Relaxed structures: Ti3Pd5

In Ti3Pd5, one Ti atom in 12 (next to 9 Pd and 5 Ti) was replaced by Re or Ir. All runs used one cell of 32 atoms, in which the atoms and the lattice relaxed.

Ti3Pd5 (P4/mmm), relaxed in SOGGA11 (VASP):
{"group": "P4/mmm", "cell": {"a": 3.318, "c": 11.513}, "sites": [["Pd", "1b", 0, 0, 0.5], ["Pd", "2g", 0, 0, 0.2585], ["Pd", "2h", 0.5, 0.5, 0.1194], ["Ti", "1a", 0, 0, 0], ["Ti", "2h", 0.5, 0.5, 0.3629]]}

Re substituting for Ti (next to 9 Pd and 5 Ti) in Ti3Pd5 (P4/mmm), 1 in 12, spin-polarized, relaxed in r2SCAN (VASP):
{"group": "I4mm", "cell": {"a": 6.506, "c": 23.199}, "sites": [["Pd", "2a", 0, 0, 0.1883], ["Pd", "2a", 0, 0, 0.3063], ["Pd", "2a", 0, 0, 0.6952], ["Pd", "2a", 0, 0, 0.8121], ["Pd", "4b", 0, 0.5, 0.1905], ["Pd", "4b", 0, 0.5, 0.3093], ["Pd", "8c", 0.2234, 0.2234, 0.9998], ["Pd", "8c", 0.2391, 0.2391, 0.6201], ["Pd", "8c", 0.2422, 0.2422, 0.3793], ["Re", "2a", 0, 0, 0.444], ["Ti", "2a", 0, 0, 0.0737], ["Ti", "2a", 0, 0, 0.5527], ["Ti", "2a", 0, 0, 0.9265], ["Ti", "4b", 0, 0.5, 0.0673], ["Ti", "4b", 0, 0.5, 0.4345], ["Ti", "8c", 0.2498, 0.2498, 0.7503]]}

Re substituting for Ti (next to 9 Pd and 5 Ti) in Ti3Pd5 (P4/mmm), 1 in 12, spin-polarized, relaxed in PBEsol (Quantum ESPRESSO):
{"group": "I4mm", "cell": {"a": 6.463, "c": 22.945}, "sites": [["Pd", "2a", 0, 0, 0.1881], ["Pd", "2a", 0, 0, 0.3065], ["Pd", "2a", 0, 0, 0.6951], ["Pd", "2a", 0, 0, 0.8123], ["Pd", "4b", 0, 0.5, 0.1903], ["Pd", "4b", 0, 0.5, 0.3096], ["Pd", "8c", 0.224, 0.224, 0.9997], ["Pd", "8c", 0.239, 0.239, 0.6203], ["Pd", "8c", 0.2419, 0.2419, 0.3791], ["Re", "2a", 0, 0, 0.4439], ["Ti", "2a", 0, 0, 0.0738], ["Ti", "2a", 0, 0, 0.5534], ["Ti", "2a", 0, 0, 0.9265], ["Ti", "4b", 0, 0.5, 0.0673], ["Ti", "4b", 0, 0.5, 0.4344], ["Ti", "8c", 0.2499, 0.2499, 0.7503]]}

Re substituting for Ti (next to 9 Pd and 5 Ti) in Ti3Pd5 (P4/mmm), 1 in 12, spin-polarized, relaxed in SOGGA11 (VASP) (doubtful):
{"group": "I4mm", "cell": {"a": 6.585, "c": 23.289}, "sites": [["Pd", "2a", 0, 0, 0.1879], ["Pd", "2a", 0, 0, 0.3054], ["Pd", "2a", 0, 0, 0.6957], ["Pd", "2a", 0, 0, 0.8129], ["Pd", "4b", 0, 0.5, 0.1906], ["Pd", "4b", 0, 0.5, 0.3096], ["Pd", "8c", 0.223, 0.223, 0.9993], ["Pd", "8c", 0.2382, 0.2382, 0.6196], ["Pd", "8c", 0.2383, 0.2383, 0.38], ["Re", "2a", 0, 0, 0.4442], ["Ti", "2a", 0, 0, 0.0735], ["Ti", "2a", 0, 0, 0.5532], ["Ti", "2a", 0, 0, 0.926], ["Ti", "4b", 0, 0.5, 0.0674], ["Ti", "4b", 0, 0.5, 0.4343], ["Ti", "8c", 0.2498, 0.2498, 0.7503]]}

Ir substituting for Ti (next to 9 Pd and 5 Ti) in Ti3Pd5 (P4/mmm), 1 in 12, relaxed in r2SCAN (VASP):
{"group": "I4mm", "cell": {"a": 6.485, "c": 23.295}, "sites": [["Ir", "2a", 0, 0, 0.4451], ["Pd", "2a", 0, 0, 0.1878], ["Pd", "2a", 0, 0, 0.3059], ["Pd", "2a", 0, 0, 0.696], ["Pd", "2a", 0, 0, 0.8124], ["Pd", "4b", 0, 0.5, 0.1905], ["Pd", "4b", 0, 0.5, 0.3089], ["Pd", "8c", 0.2217, 0.2217, 0.0007], ["Pd", "8c", 0.2363, 0.2363, 0.6198], ["Pd", "8c", 0.2446, 0.2446, 0.3791], ["Ti", "2a", 0, 0, 0.0737], ["Ti", "2a", 0, 0, 0.5485], ["Ti", "2a", 0, 0, 0.9267], ["Ti", "4b", 0, 0.5, 0.0674], ["Ti", "4b", 0, 0.5, 0.4348], ["Ti", "8c", 0.2499, 0.2499, 0.7505]]}

Ir substituting for Ti (next to 9 Pd and 5 Ti) in Ti3Pd5 (P4/mmm), 1 in 12, relaxed in PBEsol (Quantum ESPRESSO):
{"group": "I4mm", "cell": {"a": 6.441, "c": 23.046}, "sites": [["Ir", "2a", 0, 0, 0.4451], ["Pd", "2a", 0, 0, 0.1876], ["Pd", "2a", 0, 0, 0.306], ["Pd", "2a", 0, 0, 0.696], ["Pd", "2a", 0, 0, 0.8126], ["Pd", "4b", 0, 0.5, 0.1903], ["Pd", "4b", 0, 0.5, 0.3092], ["Pd", "8c", 0.2226, 0.2226, 0.0006], ["Pd", "8c", 0.2365, 0.2365, 0.6201], ["Pd", "8c", 0.2442, 0.2442, 0.3788], ["Ti", "2a", 0, 0, 0.0739], ["Ti", "2a", 0, 0, 0.5496], ["Ti", "2a", 0, 0, 0.9268], ["Ti", "4b", 0, 0.5, 0.0674], ["Ti", "4b", 0, 0.5, 0.4344], ["Ti", "8c", 0.25, 0.25, 0.7505]]}

Ir substituting for Ti (next to 9 Pd and 5 Ti) in Ti3Pd5 (P4/mmm), 1 in 12, relaxed in SOGGA11 (VASP):
{"group": "I4mm", "cell": {"a": 6.557, "c": 23.415}, "sites": [["Ir", "2a", 0, 0, 0.4451], ["Pd", "2a", 0, 0, 0.1876], ["Pd", "2a", 0, 0, 0.3052], ["Pd", "2a", 0, 0, 0.6967], ["Pd", "2a", 0, 0, 0.8131], ["Pd", "4b", 0, 0.5, 0.1906], ["Pd", "4b", 0, 0.5, 0.309], ["Pd", "8c", 0.2214, 0.2214, 0.0005], ["Pd", "8c", 0.2351, 0.2351, 0.6194], ["Pd", "8c", 0.2421, 0.2421, 0.3796], ["Ti", "2a", 0, 0, 0.0736], ["Ti", "2a", 0, 0, 0.5489], ["Ti", "2a", 0, 0, 0.9265], ["Ti", "4b", 0, 0.5, 0.0675], ["Ti", "4b", 0, 0.5, 0.4346], ["Ti", "8c", 0.2499, 0.2499, 0.7506]]}
